Relaxed structures from a DFT study of Ce on Li's site in LiNbO3 (R3c)

They can include metastable forms and reference structures, such as a clean host or a free molecule. Learned potentials proposed many of the starting structures, and made any amorphous part.

A periodic cell (CeLi15Nb16O48, charge +3), relaxed in r2SCAN:
80
Lattice="-5.1376 -8.8986 0 -10.2753 0 0 -5.1376 -2.9662 -9.2559" pbc="T T T"
Li -12.816 -7.37 -9.208
Li -7.756 -7.41 -9.216
Li -10.251 -3.011 -9.217
Nb -17.799 -10.332 -8.532
Nb -12.958 -10.253 -8.53
Nb -15.462 -6.104 -8.531
Nb -10.272 -5.93 -8.474
O -9.333 -10.637 -7.815
O -14.807 -4.395 -7.808
O -6.674 -2.776 -7.808
O -14.569 -10.534 -7.618
O -17.237 -8.805 -7.614
O -12.163 -8.82 -7.622
O -14.423 -7.358 -7.613
O -9.277 -7.309 -7.633
O -11.969 -6.116 -7.637
O -6.833 -6.123 -7.627
O -9.581 -4.383 -7.631
O -11.825 -2.851 -7.626
Li -10.251 -8.936 -7.018
Li -12.881 -4.446 -7.017
Li -7.687 -4.414 -7.016
Li -15.404 -8.902 -6.807
Nb -5.133 -2.966 -6.255
Nb -12.847 -7.403 -6.188
Nb -7.708 -7.424 -6.191
Nb -10.265 -2.963 -6.19
O -10.926 -10.301 -5.435
O -8.675 -8.814 -5.351
O -6.154 -4.313 -5.425
O -13.732 -3.179 -5.428
O -16.093 -10.341 -5.283
O -13.828 -8.77 -5.286
O -16.321 -7.589 -5.274
O -11.155 -7.569 -5.323
O -13.574 -5.88 -5.343
O -8.413 -5.869 -5.33
O -11.258 -4.357 -5.333
O -8.58 -3.107 -5.345
Li -12.784 -10.373 -4.687
Li -10.272 -5.933 -4.656
Li -5.17 -5.884 -4.673
Li -12.861 -1.534 -4.672
Nb -10.288 -8.856 -3.975
Nb -12.79 -4.455 -3.975
Nb -7.732 -4.486 -3.977
Nb -15.407 -8.896 -3.891
O -11.928 -9.125 -3.088
O -6.685 -5.768 -3.079
O -4.255 -4.606 -3.082
O -12.211 -2.905 -3.082
O -6.983 -2.91 -3.085
O -4.165 -1.389 -3.082
O -9.571 -7.366 -3.033
O -11.866 -5.822 -3.031
O -9.381 -4.609 -3.033
O -6.744 -9.072 -2.869
O -14.754 -7.43 -2.852
O -9.33 -1.308 -2.858
Li -5.131 -2.968 -2.37
Li -12.814 -7.473 -2.317
Li -7.665 -7.376 -2.318
Li -10.336 -2.954 -2.309
Nb -10.267 -5.93 -1.666
Nb -5.07 -5.728 -1.678
Nb -7.565 -1.641 -1.682
Nb -2.776 -1.524 -1.677
O -13.275 -8.832 -0.767
O -6.251 -7.094 -0.762
O -11.291 -1.87 -0.757
O -8.354 -8.867 -0.689
O -11.219 -7.287 -0.71
O -13.784 -6.13 -0.676
O -8.624 -6.072 -0.703
O -10.972 -4.43 -0.711
O -5.861 -4.329 -0.71
O -3.607 -2.911 -0.718
O -8.695 -2.788 -0.682
O -5.957 -1.669 -0.709
Ce -15.398 -8.902 -0.417

A periodic cell (CeLi15Nb16O48, charge +1), relaxed in r2SCAN:
80
Lattice="-5.1376 -8.8986 0 -10.2753 0 0 -5.1376 -2.9662 -9.2559" pbc="T T T"
Li -12.791 -7.422 -9.233
Li -7.731 -7.393 -9.215
Li -10.266 -3.007 -9.22
Nb -12.954 -10.309 -8.553
Nb -17.857 -10.335 -8.535
Nb -15.438 -6.063 -8.532
Nb -10.269 -5.968 -8.53
O -9.362 -10.601 -7.826
O -14.782 -4.393 -7.824
O -6.695 -2.81 -7.808
O -14.595 -10.516 -7.617
O -17.237 -8.82 -7.608
O -12.201 -8.843 -7.592
O -14.434 -7.359 -7.607
O -9.266 -7.321 -7.632
O -11.96 -6.106 -7.622
O -6.812 -6.133 -7.612
O -9.605 -4.385 -7.619
O -11.849 -2.841 -7.625
Li -10.277 -8.939 -7.017
Li -12.867 -4.444 -7.009
Li -7.698 -4.437 -7.022
Li -15.416 -8.907 -6.853
Nb -5.147 -2.969 -6.324
Nb -12.826 -7.404 -6.225
Nb -7.713 -7.421 -6.194
Nb -10.25 -2.97 -6.235
O -10.92 -10.307 -5.455
O -13.748 -3.18 -5.466
O -13.586 -5.873 -5.359
O -6.16 -4.307 -5.444
O -16.091 -10.339 -5.268
O -8.655 -8.826 -5.344
O -16.331 -7.58 -5.254
O -11.126 -7.575 -5.349
O -8.418 -5.866 -5.34
O -11.271 -4.335 -5.334
O -8.576 -3.095 -5.345
O -13.789 -8.735 -5.219
Li -12.754 -10.372 -4.682
Li -10.282 -5.918 -4.651
Li -5.173 -5.865 -4.679
Li -12.871 -1.573 -4.69
Nb -10.285 -8.862 -3.98
Nb -12.817 -4.471 -4.009
Nb -7.728 -4.467 -3.976
Nb -15.395 -8.927 -3.944
O -11.929 -9.131 -3.105
O -11.871 -5.826 -3.054
O -6.693 -5.767 -3.097
O -4.27 -4.588 -3.114
O -12.241 -2.895 -3.105
O -6.976 -2.909 -3.089
O -4.178 -1.392 -3.091
O -9.572 -7.371 -3.041
O -9.383 -4.609 -3.048
O -6.727 -9.054 -2.788
O -14.762 -7.434 -2.8
O -9.329 -1.331 -2.832
Li -12.805 -7.477 -2.323
Li -7.687 -7.344 -2.305
Li -10.361 -2.986 -2.327
Li -5.131 -2.988 -2.338
Nb -10.291 -5.934 -1.654
Nb -5.041 -5.779 -1.697
Nb -7.582 -1.632 -1.664
Nb -2.738 -1.515 -1.7
O -13.239 -8.827 -0.772
O -11.29 -1.945 -0.765
O -8.384 -8.849 -0.683
O -11.223 -7.292 -0.712
O -6.316 -6.977 -0.711
O -13.735 -6.083 -0.676
O -8.66 -6.062 -0.7
O -10.981 -4.446 -0.703
O -5.833 -4.296 -0.71
O -3.578 -2.882 -0.675
O -8.659 -2.844 -0.676
O -5.955 -1.652 -0.71
Ce -15.446 -8.875 -0.65

A periodic cell (CeLi15Nb16O48, charge -1), relaxed in r2SCAN:
80
Lattice="-5.1376 -8.8986 0 -10.2753 0 0 -5.1376 -2.9662 -9.2559" pbc="T T T"
Li -7.693 -7.388 -9.225
Li -10.256 -2.989 -9.214
Nb -17.821 -10.362 -8.574
Nb -12.947 -10.304 -8.574
Nb -15.381 -6.114 -8.628
Nb -10.257 -5.979 -8.536
O -9.373 -10.57 -7.79
O -14.824 -4.391 -7.76
O -6.707 -2.816 -7.808
O -14.585 -10.513 -7.601
O -12.201 -8.858 -7.555
O -14.416 -7.377 -7.6
O -9.282 -7.326 -7.617
O -11.962 -6.093 -7.624
O -6.798 -6.143 -7.624
O -9.594 -4.402 -7.585
O -11.842 -2.863 -7.609
O -17.258 -8.846 -7.539
Li -10.26 -8.959 -7.039
Li -12.877 -4.461 -7.006
Li -7.66 -4.455 -7.045
Li -15.412 -8.916 -6.842
Nb -5.093 -2.966 -6.368
Nb -7.64 -7.398 -6.254
Nb -12.814 -7.4 -6.245
Nb -10.229 -2.97 -6.242
O -10.929 -10.287 -5.452
O -13.584 -5.851 -5.362
O -6.158 -4.25 -5.387
O -13.725 -3.159 -5.443
O -16.086 -10.324 -5.263
O -8.628 -8.765 -5.269
O -11.132 -7.549 -5.339
O -8.421 -5.864 -5.345
O -11.254 -4.318 -5.296
O -8.577 -3.066 -5.322
O -13.787 -8.705 -5.192
O -16.289 -7.564 -5.243
Li -12.74 -10.357 -4.702
Li -10.251 -5.916 -4.67
Li -5.152 -5.843 -4.695
Li -12.838 -1.555 -4.696
Nb -10.252 -8.914 -4.07
Nb -12.81 -4.479 -4.014
Nb -7.689 -4.508 -4.025
Nb -15.386 -8.933 -3.944
O -11.946 -9.153 -3.109
O -6.678 -5.807 -3.085
O -9.391 -4.607 -3.052
O -4.268 -4.594 -3.1
O -12.244 -2.899 -3.077
O -4.193 -1.417 -3.071
O -9.619 -7.406 -2.994
O -11.895 -5.835 -3.041
O -7.007 -2.98 -2.994
O -6.736 -9.046 -2.787
O -14.746 -7.456 -2.773
O -9.345 -1.327 -2.827
Li -12.783 -7.492 -2.354
Li -7.688 -7.366 -2.328
Li -10.339 -2.999 -2.34
Li -5.133 -3.025 -2.322
Nb -10.228 -5.934 -1.736
Nb -5.034 -5.805 -1.701
Nb -7.524 -1.573 -1.728
Nb -2.733 -1.504 -1.71
O -13.232 -8.772 -0.765
O -11.321 -1.916 -0.752
O -8.407 -8.849 -0.679
O -6.276 -6.989 -0.67
O -13.744 -6.064 -0.654
O -8.62 -6.051 -0.709
O -10.985 -4.443 -0.716
O -5.826 -4.302 -0.7
O -3.583 -2.866 -0.659
O -5.953 -1.638 -0.679
Ce -15.397 -8.888 -0.573
O -11.197 -7.211 -0.635
O -8.702 -2.761 -0.646
Li -7.647 -4.417 -0.018

A periodic cell (CeLi15Nb16O48, charge -3), relaxed in r2SCAN:
80
Lattice="-5.1376 -8.8986 0 -10.2753 0 0 -5.1376 -2.9662 -9.2559" pbc="T T T"
Li -12.803 -7.396 -9.243
Li -7.715 -7.384 -9.222
Li -10.278 -3.002 -9.196
Nb -17.833 -10.36 -8.582
Nb -12.967 -10.321 -8.597
Nb -15.401 -6.115 -8.62
Nb -10.257 -5.968 -8.549
O -9.37 -10.562 -7.761
O -6.706 -2.825 -7.791
O -14.809 -4.405 -7.743
O -14.582 -10.499 -7.558
O -14.425 -7.389 -7.593
O -9.285 -7.343 -7.61
O -11.964 -6.099 -7.604
O -6.782 -6.135 -7.569
O -9.604 -4.404 -7.554
O -11.846 -2.854 -7.582
O -12.21 -8.877 -7.515
O -17.262 -8.848 -7.524
Li -10.292 -8.954 -7.038
Li -12.894 -4.47 -7.015
Li -7.671 -4.448 -7.031
Li -15.421 -8.908 -6.816
Nb -5.105 -2.961 -6.392
Nb -12.812 -7.417 -6.258
Nb -7.678 -7.411 -6.255
Nb -10.235 -2.96 -6.238
O -10.947 -10.297 -5.429
O -6.148 -4.252 -5.363
O -13.731 -3.164 -5.431
O -11.108 -7.52 -5.321
O -13.597 -5.858 -5.344
O -8.438 -5.861 -5.327
O -8.556 -3.062 -5.309
O -16.112 -10.323 -5.229
O -8.625 -8.78 -5.236
O -13.807 -8.705 -5.176
O -16.315 -7.556 -5.215
O -11.229 -4.302 -5.237
Li -12.766 -10.336 -4.708
Li -5.171 -5.848 -4.711
Li -12.863 -1.56 -4.686
Li -10.262 -5.905 -4.645
Nb -10.286 -8.912 -4.073
Nb -12.829 -4.491 -4.032
Nb -7.695 -4.502 -4.035
Nb -15.408 -8.906 -3.949
O -11.961 -9.15 -3.073
O -6.676 -5.805 -3.068
O -4.195 -1.413 -3.078
O -9.613 -7.415 -2.972
O -11.891 -5.852 -3.03
O -9.386 -4.601 -3.021
O -4.267 -4.568 -3.049
O -7.004 -2.991 -2.965
O -12.26 -2.91 -3.033
O -14.735 -7.443 -2.753
O -9.348 -1.336 -2.772
O -6.742 -9.04 -2.749
Li -12.795 -7.493 -2.34
Li -7.709 -7.362 -2.325
Li -10.372 -2.998 -2.342
Li -5.14 -2.995 -2.286
Nb -10.245 -5.94 -1.746
Nb -5.051 -5.793 -1.691
Nb -7.569 -1.583 -1.721
Nb -2.736 -1.499 -1.719
O -13.242 -8.783 -0.73
O -8.615 -6.055 -0.707
O -10.997 -4.456 -0.689
O -5.854 -4.312 -0.68
O -11.326 -1.929 -0.701
O -5.965 -1.638 -0.667
Ce -15.425 -8.914 -0.618
O -8.441 -8.86 -0.639
O -11.179 -7.222 -0.605
O -6.255 -6.993 -0.634
O -13.723 -6.051 -0.649
O -3.6 -2.874 -0.624
O -8.684 -2.808 -0.609

A periodic cell (CeLi15Nb16O48, charge -2, atomic moments summing to 0.9 μB), relaxed in r2SCAN:
80
Lattice="-5.1376 -8.8986 0 -10.2753 0 0 -5.1376 -2.9662 -9.2559" pbc="T T T"
Li -7.693 -7.379 -9.227
Li -10.261 -2.993 -9.205
Nb -17.816 -10.365 -8.583
Nb -12.95 -10.316 -8.6
Nb -15.381 -6.119 -8.63
Nb -10.245 -5.982 -8.555
O -9.365 -10.562 -7.786
O -14.817 -4.402 -7.754
O -6.704 -2.818 -7.808
O -14.586 -10.51 -7.601
O -14.42 -7.388 -7.605
O -9.281 -7.338 -7.615
O -11.962 -6.098 -7.631
O -6.794 -6.136 -7.617
O -9.6 -4.41 -7.571
O -11.845 -2.865 -7.605
O -12.206 -8.874 -7.536
O -17.261 -8.849 -7.533
Li -10.268 -8.96 -7.038
Li -12.872 -4.469 -7.002
Li -7.659 -4.453 -7.047
Li -15.411 -8.918 -6.838
Nb -5.089 -2.963 -6.385
Nb -12.8 -7.407 -6.267
Nb -7.644 -7.402 -6.263
Nb -10.216 -2.964 -6.254
O -10.934 -10.291 -5.447
O -13.585 -5.85 -5.364
O -6.155 -4.245 -5.384
O -13.724 -3.155 -5.448
O -16.093 -10.315 -5.26
O -8.62 -8.762 -5.252
O -11.121 -7.54 -5.334
O -8.428 -5.865 -5.344
O -11.247 -4.3 -5.278
O -8.565 -3.06 -5.32
O -13.793 -8.694 -5.187
O -16.29 -7.552 -5.247
Li -12.746 -10.344 -4.702
Li -10.251 -5.91 -4.666
Li -5.148 -5.839 -4.697
Li -12.836 -1.559 -4.689
Nb -10.255 -8.923 -4.076
Nb -15.39 -8.925 -3.961
Nb -12.814 -4.496 -4.032
Nb -7.684 -4.507 -4.037
O -11.952 -9.146 -3.101
O -6.677 -5.809 -3.09
O -9.389 -4.602 -3.053
O -4.274 -4.58 -3.093
O -12.257 -2.907 -3.063
O -4.197 -1.42 -3.08
O -9.617 -7.41 -2.988
O -11.889 -5.847 -3.043
O -7.006 -2.986 -2.982
O -6.737 -9.041 -2.787
O -14.741 -7.445 -2.772
O -9.345 -1.324 -2.813
Li -12.782 -7.495 -2.347
Li -7.689 -7.367 -2.329
Li -10.35 -2.999 -2.342
Li -5.131 -3.015 -2.309
Nb -10.227 -5.935 -1.746
Nb -5.03 -5.791 -1.708
Nb -7.535 -1.571 -1.731
Nb -2.724 -1.495 -1.721
O -13.228 -8.775 -0.752
O -8.428 -8.853 -0.666
O -6.269 -6.98 -0.673
O -13.731 -6.055 -0.662
O -8.614 -6.046 -0.72
O -10.986 -4.449 -0.716
O -5.84 -4.306 -0.703
O -11.323 -1.933 -0.742
O -5.956 -1.636 -0.682
Ce -15.41 -8.895 -0.596
O -11.187 -7.21 -0.63
O -3.593 -2.865 -0.647
O -8.698 -2.772 -0.641
Li -7.649 -4.422 -0.011

A periodic cell (CeLi15Nb16O48, atomic moments summing to 0.9 μB), relaxed in r2SCAN:
80
Lattice="-5.1376 -8.8986 0 -10.2753 0 0 -5.1376 -2.9662 -9.2559" pbc="T T T"
Li -7.719 -7.388 -9.227
Li -10.257 -2.994 -9.234
Nb -17.83 -10.35 -8.562
Nb -12.95 -10.303 -8.579
Nb -15.413 -6.102 -8.598
Nb -10.264 -5.977 -8.539
O -9.363 -10.591 -7.815
O -14.823 -4.389 -7.783
O -6.708 -2.803 -7.8
O -14.59 -10.512 -7.617
O -12.204 -8.851 -7.571
O -17.246 -8.841 -7.576
O -14.428 -7.369 -7.607
O -9.28 -7.33 -7.635
O -11.967 -6.097 -7.632
O -6.816 -6.135 -7.62
O -9.603 -4.4 -7.602
O -11.846 -2.857 -7.621
Li -7.679 -4.442 -7.05
Li -10.267 -8.956 -7.034
Li -12.886 -4.453 -7.025
Li -15.407 -8.912 -6.849
Nb -5.123 -2.976 -6.345
Nb -12.819 -7.402 -6.249
Nb -7.672 -7.401 -6.239
Nb -10.237 -2.971 -6.25
O -10.93 -10.302 -5.458
O -13.738 -3.164 -5.455
O -13.587 -5.856 -5.369
O -6.158 -4.284 -5.417
O -16.089 -10.329 -5.272
O -8.651 -8.79 -5.307
O -16.313 -7.571 -5.255
O -11.137 -7.561 -5.345
O -8.435 -5.874 -5.338
O -11.26 -4.318 -5.31
O -8.574 -3.082 -5.346
O -13.801 -8.708 -5.209
Li -12.754 -10.359 -4.707
Li -10.278 -5.916 -4.662
Li -5.161 -5.864 -4.7
Li -12.85 -1.562 -4.716
Nb -10.264 -8.892 -4.033
Nb -12.818 -4.482 -4.024
Nb -7.715 -4.499 -4.014
Nb -15.397 -8.934 -3.948
O -11.942 -9.141 -3.109
O -11.885 -5.837 -3.06
O -6.69 -5.79 -3.097
O -9.396 -4.605 -3.05
O -4.273 -4.59 -3.106
O -12.25 -2.902 -3.093
O -4.199 -1.412 -3.082
O -9.598 -7.398 -3.018
O -7.005 -2.955 -3.031
O -6.741 -9.052 -2.801
O -14.764 -7.443 -2.789
O -9.341 -1.328 -2.849
Li -10.364 -2.982 -2.36
Li -12.801 -7.489 -2.343
Li -7.688 -7.359 -2.334
Li -5.136 -3.01 -2.33
Nb -10.26 -5.926 -1.711
Nb -5.044 -5.788 -1.707
Nb -7.546 -1.596 -1.708
Nb -2.741 -1.518 -1.719
O -13.247 -8.798 -0.764
O -11.32 -1.938 -0.773
O -8.39 -8.854 -0.683
O -11.219 -7.256 -0.681
O -6.298 -6.972 -0.697
O -13.748 -6.077 -0.67
O -8.646 -6.052 -0.708
O -10.996 -4.455 -0.706
O -5.839 -4.299 -0.715
O -3.593 -2.874 -0.674
O -8.694 -2.775 -0.658
O -5.955 -1.643 -0.701
Ce -15.43 -8.892 -0.584
Li -7.659 -4.422 -0.019

A periodic cell (CeLi15Nb16O48, atomic moments summing to 2.8 μB), relaxed in r2SCAN:
80
Lattice="-5.1376 -8.8986 0 -10.2753 0 0 -5.1376 -2.9662 -9.2559" pbc="T T T"
Li -7.721 -7.387 -9.227
Li -10.267 -2.995 -9.231
Nb -17.825 -10.349 -8.559
Nb -12.952 -10.3 -8.577
Nb -15.419 -6.105 -8.593
Nb -10.262 -5.965 -8.532
O -9.355 -10.588 -7.804
O -14.821 -4.394 -7.774
O -6.708 -2.798 -7.804
O -14.586 -10.512 -7.613
O -12.198 -8.852 -7.573
O -17.249 -8.836 -7.572
O -14.425 -7.373 -7.606
O -9.282 -7.325 -7.628
O -11.967 -6.1 -7.638
O -6.815 -6.133 -7.61
O -9.596 -4.399 -7.604
O -11.842 -2.855 -7.611
Li -10.266 -8.953 -7.03
Li -12.887 -4.454 -7.022
Li -7.673 -4.439 -7.046
Li -15.411 -8.909 -6.848
Nb -5.119 -2.973 -6.344
Nb -12.819 -7.404 -6.248
Nb -7.678 -7.404 -6.239
Nb -10.238 -2.972 -6.24
O -10.932 -10.3 -5.454
O -13.583 -5.858 -5.36
O -6.161 -4.28 -5.417
O -13.739 -3.168 -5.449
O -16.093 -10.328 -5.265
O -8.647 -8.79 -5.297
O -16.313 -7.573 -5.254
O -11.14 -7.558 -5.336
O -8.436 -5.873 -5.337
O -11.254 -4.319 -5.304
O -8.573 -3.078 -5.341
O -13.811 -8.712 -5.214
Li -12.758 -10.355 -4.7
Li -10.275 -5.92 -4.654
Li -5.165 -5.862 -4.7
Li -12.856 -1.565 -4.706
Nb -10.267 -8.892 -4.034
Nb -12.817 -4.49 -4.017
Nb -7.715 -4.497 -4.016
Nb -15.401 -8.927 -3.944
O -11.939 -9.14 -3.103
O -11.88 -5.841 -3.053
O -6.687 -5.786 -3.098
O -4.274 -4.582 -3.09
O -12.247 -2.906 -3.09
O -4.194 -1.416 -3.083
O -9.597 -7.4 -3.011
O -9.395 -4.603 -3.047
O -7.005 -2.953 -3.028
O -6.747 -9.053 -2.798
O -14.761 -7.441 -2.789
O -9.34 -1.318 -2.828
Li -12.793 -7.49 -2.331
Li -7.684 -7.362 -2.329
Li -10.364 -2.981 -2.345
Li -5.143 -3.001 -2.327
Nb -10.251 -5.928 -1.71
Nb -5.049 -5.776 -1.7
Nb -7.552 -1.597 -1.709
Nb -2.745 -1.513 -1.716
O -13.215 -8.803 -0.754
O -11.346 -1.956 -0.758
O -8.402 -8.864 -0.674
O -11.215 -7.248 -0.674
O -6.289 -6.998 -0.713
O -13.751 -6.077 -0.671
O -8.633 -6.054 -0.711
O -10.992 -4.458 -0.701
O -5.85 -4.313 -0.71
O -3.607 -2.884 -0.684
O -8.698 -2.774 -0.653
O -5.955 -1.651 -0.699
Ce -15.412 -8.908 -0.57
Li -7.67 -4.419 -0.008

A periodic cell (CeLi15Nb16O48, charge +2, atomic moments summing to 0.9 μB), relaxed in r2SCAN:
80
Lattice="-5.1376 -8.8986 0 -10.2753 0 0 -5.1376 -2.9662 -9.2559" pbc="T T T"
Li -12.815 -7.383 -9.21
Li -7.742 -7.41 -9.212
Li -10.257 -3.002 -9.213
Nb -17.831 -10.34 -8.531
Nb -12.939 -10.274 -8.53
Nb -15.451 -6.078 -8.529
Nb -10.272 -5.936 -8.486
O -9.332 -10.615 -7.802
O -14.795 -4.407 -7.797
O -6.695 -2.782 -7.793
O -14.571 -10.531 -7.615
O -17.237 -8.812 -7.611
O -12.167 -8.821 -7.61
O -14.424 -7.358 -7.609
O -9.275 -7.31 -7.629
O -11.966 -6.114 -7.632
O -6.826 -6.128 -7.614
O -9.583 -4.384 -7.628
O -11.828 -2.849 -7.618
Li -10.251 -8.938 -7.015
Li -12.88 -4.447 -7.016
Li -7.686 -4.417 -7.016
Li -15.407 -8.903 -6.822
Nb -5.136 -2.967 -6.297
Nb -12.845 -7.407 -6.194
Nb -7.706 -7.42 -6.196
Nb -10.267 -2.964 -6.202
O -10.917 -10.303 -5.444
O -8.666 -8.815 -5.35
O -6.16 -4.303 -5.435
O -13.739 -3.187 -5.439
O -16.095 -10.338 -5.27
O -13.821 -8.772 -5.267
O -16.318 -7.589 -5.262
O -11.153 -7.568 -5.327
O -13.578 -5.884 -5.346
O -8.413 -5.87 -5.332
O -11.259 -4.352 -5.335
O -8.584 -3.1 -5.345
Li -12.767 -10.376 -4.688
Li -5.177 -5.87 -4.678
Li -12.871 -1.548 -4.677
Li -10.274 -5.929 -4.646
Nb -10.278 -8.867 -3.976
Nb -12.807 -4.457 -3.976
Nb -7.727 -4.469 -3.973
Nb -15.407 -8.902 -3.898
O -11.926 -9.13 -3.106
O -6.681 -5.764 -3.098
O -4.263 -4.601 -3.09
O -12.219 -2.902 -3.1
O -6.98 -2.906 -3.086
O -4.162 -1.394 -3.084
O -9.571 -7.371 -3.036
O -11.871 -5.821 -3.039
O -9.38 -4.606 -3.04
O -6.735 -9.066 -2.835
O -14.753 -7.432 -2.83
O -9.333 -1.313 -2.84
Li -5.132 -2.971 -2.364
Li -12.797 -7.473 -2.315
Li -7.673 -7.358 -2.312
Li -10.345 -2.973 -2.309
Nb -5.077 -5.744 -1.666
Nb -7.567 -1.624 -1.665
Nb -2.76 -1.528 -1.662
Nb -10.27 -5.932 -1.649
O -13.196 -8.827 -0.774
O -6.304 -7.013 -0.762
O -11.326 -1.949 -0.76
O -8.368 -8.867 -0.683
O -11.207 -7.281 -0.7
O -13.771 -6.11 -0.676
O -8.643 -6.062 -0.689
O -10.976 -4.447 -0.699
O -5.855 -4.313 -0.708
O -3.608 -2.919 -0.71
O -8.684 -2.807 -0.679
O -5.944 -1.672 -0.706
Ce -15.409 -8.894 -0.548

A periodic cell (CeLi15Nb16O48, charge +4, atomic moments summing to 0.9 μB), relaxed in r2SCAN:
80
Lattice="-5.1376 -8.8986 0 -10.2753 0 0 -5.1376 -2.9662 -9.2559" pbc="T T T"
Li -12.816 -7.377 -9.214
Li -7.747 -7.407 -9.215
Li -10.256 -3.005 -9.219
Nb -17.799 -10.331 -8.536
Nb -12.957 -10.256 -8.528
Nb -15.449 -6.106 -8.517
Nb -10.269 -5.931 -8.473
O -9.337 -10.639 -7.835
O -14.808 -4.388 -7.823
O -6.67 -2.783 -7.822
O -14.571 -10.532 -7.614
O -17.234 -8.805 -7.61
O -12.166 -8.823 -7.621
O -14.415 -7.365 -7.61
O -9.271 -7.307 -7.629
O -11.967 -6.119 -7.637
O -6.825 -6.129 -7.624
O -9.581 -4.381 -7.629
O -11.826 -2.845 -7.625
Li -10.251 -8.938 -7.032
Li -12.877 -4.442 -7.034
Li -7.682 -4.421 -7.026
Li -15.404 -8.901 -6.818
Nb -5.134 -2.964 -6.276
Nb -12.841 -7.401 -6.194
Nb -7.713 -7.425 -6.193
Nb -10.26 -2.965 -6.195
O -10.92 -10.3 -5.449
O -8.674 -8.815 -5.353
O -6.159 -4.306 -5.434
O -13.733 -3.184 -5.438
O -16.093 -10.345 -5.269
O -13.827 -8.763 -5.273
O -16.323 -7.583 -5.266
O -11.15 -7.571 -5.327
O -13.569 -5.876 -5.346
O -8.412 -5.866 -5.331
O -11.255 -4.355 -5.333
O -8.579 -3.104 -5.344
Li -12.772 -10.371 -4.702
Li -10.271 -5.932 -4.659
Li -5.173 -5.867 -4.693
Li -12.871 -1.54 -4.687
Nb -10.293 -8.851 -3.984
Nb -12.783 -4.454 -3.988
Nb -7.739 -4.492 -3.987
Nb -15.423 -8.885 -3.908
O -11.925 -9.129 -3.091
O -6.683 -5.759 -3.075
O -4.254 -4.61 -3.094
O -12.214 -2.904 -3.081
O -6.991 -2.91 -3.093
O -4.167 -1.391 -3.095
O -9.573 -7.364 -3.036
O -11.865 -5.82 -3.033
O -9.384 -4.61 -3.036
O -6.737 -9.076 -2.848
O -14.766 -7.434 -2.831
O -9.332 -1.287 -2.837
Li -5.134 -2.969 -2.396
Li -12.811 -7.47 -2.327
Li -7.668 -7.372 -2.324
Li -10.333 -2.959 -2.316
Nb -10.269 -5.933 -1.681
Nb -5.066 -5.716 -1.68
Nb -7.561 -1.651 -1.69
Nb -2.8 -1.521 -1.692
O -13.269 -8.83 -0.765
O -6.248 -7.091 -0.757
O -11.301 -1.887 -0.758
O -8.354 -8.871 -0.685
O -11.224 -7.279 -0.714
O -13.781 -6.128 -0.677
O -8.625 -6.084 -0.708
O -10.964 -4.425 -0.71
O -5.859 -4.326 -0.708
O -3.608 -2.918 -0.723
O -8.696 -2.788 -0.685
O -5.951 -1.669 -0.714
Ce -15.403 -8.916 -0.466

A periodic cell (CeLi15Nb16O48, charge +1), relaxed in r2SCAN:
80
Lattice="-5.1376 -8.8986 0 -10.2753 0 0 -5.1376 -2.9662 -9.2559" pbc="T T T"
Li -12.822 -7.36 -9.236
Li -7.721 -7.402 -9.219
Li -10.261 -2.983 -9.211
Nb -15.407 -6.113 -8.607
Nb -17.813 -10.351 -8.542
Nb -12.926 -10.276 -8.537
Nb -10.279 -5.935 -8.485
O -9.348 -10.592 -7.787
O -6.697 -2.802 -7.804
O -14.835 -4.401 -7.733
O -14.557 -10.539 -7.615
O -17.236 -8.825 -7.576
O -12.157 -8.832 -7.609
O -14.406 -7.378 -7.615
O -9.285 -7.313 -7.634
O -11.971 -6.111 -7.631
O -6.818 -6.136 -7.621
O -9.575 -4.393 -7.619
O -11.827 -2.863 -7.613
Li -10.238 -8.948 -7.029
Li -12.889 -4.455 -6.996
Li -7.662 -4.43 -7.032
Li -15.408 -8.911 -6.848
Nb -5.107 -2.976 -6.322
Nb -12.864 -7.41 -6.198
Nb -7.67 -7.389 -6.243
Nb -10.262 -2.964 -6.196
O -10.938 -10.296 -5.451
O -6.161 -4.269 -5.387
O -13.728 -3.176 -5.431
O -16.095 -10.339 -5.271
O -13.817 -8.778 -5.261
O -8.667 -8.781 -5.326
O -16.308 -7.575 -5.26
O -11.164 -7.557 -5.33
O -13.581 -5.879 -5.346
O -8.429 -5.87 -5.332
O -11.258 -4.353 -5.326
O -8.586 -3.092 -5.335
Li -12.755 -10.383 -4.702
Li -5.171 -5.853 -4.676
Li -12.865 -1.532 -4.679
Li -10.273 -5.937 -4.648
Nb -10.265 -8.896 -4.048
Nb -12.805 -4.456 -3.967
Nb -7.708 -4.5 -3.999
Nb -15.42 -8.89 -3.895
O -11.942 -9.145 -3.114
O -6.681 -5.795 -3.089
O -4.265 -4.604 -3.085
O -12.215 -2.902 -3.092
O -4.182 -1.41 -3.09
O -9.613 -7.392 -3.016
O -11.88 -5.825 -3.038
O -9.39 -4.597 -3.032
O -7.029 -2.953 -3.025
O -6.763 -9.068 -2.854
O -14.738 -7.43 -2.832
O -9.359 -1.295 -2.814
Li -5.155 -2.99 -2.356
Li -12.779 -7.467 -2.323
Li -7.682 -7.379 -2.314
Li -10.327 -2.975 -2.314
Nb -10.225 -5.932 -1.701
Nb -5.074 -5.764 -1.66
Nb -7.543 -1.564 -1.718
Nb -2.78 -1.518 -1.668
O -13.196 -8.762 -0.766
O -6.271 -7.08 -0.753
O -11.358 -1.926 -0.752
O -8.401 -8.861 -0.694
O -13.772 -6.089 -0.664
O -8.604 -6.06 -0.707
O -10.989 -4.458 -0.702
O -5.863 -4.336 -0.7
O -3.622 -2.916 -0.715
O -5.961 -1.673 -0.686
O -11.192 -7.223 -0.646
O -8.742 -2.735 -0.645
Ce -15.355 -8.942 -0.517
